Relaxed structures: CrFeO3

A uniaxial stress strained CrFeO3 along [0001]. Positive strain is tensile. Indices refer to the conventional cell of the ordered crystal (R-3). The atoms and the rest of the lattice relaxed, so that the only stress is the imposed one.

CrFeO3 (R-3), -2.4% uniaxial strain along [0001], spin-polarized, relaxed in PBE (VASP):
{"group": "R-3", "cell": {"a": 5.064, "c": 13.393}, "sites": [["Cr", "6c", 0, 0, 0.1556], ["Fe", "6c", 0, 0, 0.3634], ["O", "18f", 0.0119, 0.6962, 0.7541]]}

CrFeO3 (R-3), -1.2% uniaxial strain along [0001], spin-polarized, relaxed in PBE (VASP):
{"group": "R-3", "cell": {"a": 5.046, "c": 13.558}, "sites": [["Cr", "6c", 0, 0, 0.1559], ["Fe", "6c", 0, 0, 0.3629], ["O", "18f", 0.0118, 0.3158, 0.7543]]}

CrFeO3 (R-3), +1.2% uniaxial strain along [0001], spin-polarized, relaxed in PBE (VASP):
{"group": "R-3", "cell": {"a": 5.013, "c": 13.887}, "sites": [["Cr", "6c", 0, 0, 0.1566], ["Fe", "6c", 0, 0, 0.3624], ["O", "18f", 0.0117, 0.6954, 0.7547]]}

CrFeO3 (R-3), +2.4% uniaxial strain along [0001], spin-polarized, relaxed in PBE (VASP):
{"group": "R-3", "cell": {"a": 4.997, "c": 14.052}, "sites": [["Cr", "6c", 0, 0, 0.1569], ["Fe", "6c", 0, 0, 0.3623], ["O", "18f", 0.0117, 0.3166, 0.7549]]}

CrFeO3 (R-3), +2.4% uniaxial strain along [0001], other dimensions held, spin-polarized, relaxed in PBE (VASP):
{"group": "R-3", "cell": {"a": 5.029, "c": 14.052}, "sites": [["Cr", "6c", 0, 0, 0.1571], ["Fe", "6c", 0, 0, 0.3635], ["O", "18f", 0.0115, 0.6952, 0.7551]]}
